ScTi3N4 (P63/mmc)

This crystal was built from YHf3N4 (P63/mmc) by replacing Hf by Ti, then replacing Y by Sc.

Method
We optimised the atoms and lattice with plane-wave PBEsol, keeping the symmetry. For comparison we relaxed it with the hybrid HSE06 and the machine-learned potential MACE-MPA-0.

Computing times, on virtual CPUs of a shared AMD EPYC server
Method | k-points | One run
PBEsol | 12×12×2 | 41 s on 1 CPU
r2SCAN | 12×12×2 | 33 s on 1 CPU
HSE06 | 11×11×2 | 2.1 min on 8 CPUs
MACE-MPA-0 | n/a | under 1 s on 1 CPU
One run is the wall time to compute the 16-atom cell from scratch, at fixed geometry with those k-points, plus any analysis of its bands, orbitals and charges, which differs between methods.

HSE06 tends to make a metal's bands too wide and its moments too large, so a GGA is often nearer to measurement. The density of states is a broadened average over interpolated bands, and can be 20% or more from the value at the Fermi level itself.

Structure
The crystal is hexagonal (P63/mmc). Its primitive cell in POSCAR format:
ScTi3N4
1.0
3.0024 0 0
-1.5012 2.6002 0
0 0 19.8394
N Sc Ti
8 2 6
Direct
0 0 0.1804
0 0 0.8196
0 0 0.6804
0 0 0.3196
0.3333 0.6667 0.0606
0.6667 0.3333 0.9394
0.6667 0.3333 0.5606
0.3333 0.6667 0.4394
0.3333 0.6667 0.25
0.6667 0.3333 0.75
0 0 0
0 0 0.5
0.3333 0.6667 0.6219
0.6667 0.3333 0.3781
0.6667 0.3333 0.1219
0.3333 0.6667 0.8781

Properties
Property | PBEsol | HSE06 | MACE-MPA-0
Formation energy (eV/atom) | −1.931 | −1.859 | −1.801
Volume per atom (Å³) | 9.68 | 9.73 | 9.94
Bulk modulus (GPa) | 275 | n/a | 240
Density of states within 0.4 eV of E_F (states/eV per atom) | 0.36 | 0.29 | n/a
Shear modulus (GPa) | 186 | n/a | 159
Debye temperature from elasticity (K) | 921 | n/a | 856

It has no band gap in PBEsol, and the states at the Fermi level are mainly Ti d. It has none in HSE06 either. The tight-binding model GFN1-xTB disagrees on the shear modulus, giving 75 GPa.

Stability
At 0 K, PBEsol finds no imaginary vibration at the zone centre.